Mn4S3Te (Cm)

Mn4S3Te was built from Cd4S3Te (Cm; itself made from CdS by substitution) by replacing Cd by Mn.

How was it computed?
r2SCAN: meta-GGA DFT (our DFT code), gave the structure
HSE06: hybrid DFT (our DFT code), at the r2SCAN geometry
PBEsol: plane-wave DFT (our DFT code), relaxed for itself
PBEsol+SOC: plane-wave DFT (VASP), at the r2SCAN geometry

Computing times, on virtual CPUs of a shared AMD EPYC server
Method | k-points | One run
r2SCAN (our DFT code) | 8×6×8 | 3.8 min on 4 CPUs
r2SCAN (VASP) | 8×6×8 | not given
PBEsol (our DFT code) | 8×6×8 | 2.6 min on 2 CPUs
PBEsol+SOC (VASP) | 8×6×8 | not given
HSE06 (our DFT code) | 5×3×5 | 89 s on 4 CPUs
HSE12s (our DFT code) | 5×3×5 | 2.3 min on 4 CPUs
PBEsol+DMFT (w2dynamics) | 8×6×8 | not given
One run is the wall time to compute the 8-atom cell from scratch, at fixed geometry with those k-points, plus any analysis of its bands, orbitals and charges, which differs between methods. DMFT's k-points and times are for primitive cells, which can have fewer atoms, and one run covers its bands and all the iterations of its loop.

The formation energy's elemental references include antiferromagnetic fcc Mn and the S8 molecule. The density of states is a broadened average over interpolated bands, and can be 20% or more from the value at the Fermi level itself. Bulk Mn4S3Te was computed with parallel spins. At its relaxed geometry under PBEsol, the lower of two antiparallel starts ends about 315 meV per magnetic atom lower, so the moment, gap and stability given are not the ground state's.

Where are the atoms?
Monoclinic, Cm (No. 8), with a = 15.141 Å, b = 4.134 Å, c = 7.128 Å, β = 117.8°
S 2a (0.0626, 0, 0.396), 2a (0.3177, 0, 0.985), 2a (0.8023, 0, 0.473)
Mn 2a (0.2496, 0, 0.590), 2a (0.5005, 0, 0.190), 2a (0.7666, 0, 0.097), 2a (0.9832, 0, 0.624)
Te 2a (0.5634, 0, 0.891)

What is known of its stability?
At 0 K, the machine-learned potential PET-OMat-S finds no imaginary vibration in a supercell of 16 atoms.

What does the calculation predict?
Property | r2SCAN | HSE06 | PBEsol | PBEsol+SOC
Band gap (eV) | 0.57 | 1.46 | 0.00 | 0.00
Formation energy (eV/atom) | −0.899 | n/a | −0.203 | n/a
Spin moment per atom (μB) | 2.50 | 2.50 | 2.40 | 2.47
Volume per atom (Å³) | 24.67 | n/a | 22.92 | n/a
Density of states at E_F (states/eV per atom) | n/a | n/a | 0.67 | 0.50

In r2SCAN the valence edge is mainly Te p and Mn d; the conduction edge is mainly Mn d. Dynamical mean-field theory (PBEsol+DMFT in w2dynamics; U = 6 eV and J = 0.76 eV on Mn d; a static U of 3 eV on S p and 2 eV on Te p) describes the paramagnet at 600 K. Such results depend on U and J, and a gap is typically 0.6 eV off. The paramagnet is an insulator, whose gap is set by a wide band with few states. It has a gap of about 2.2 eV and unscreened d moments of up to 4.8 μB.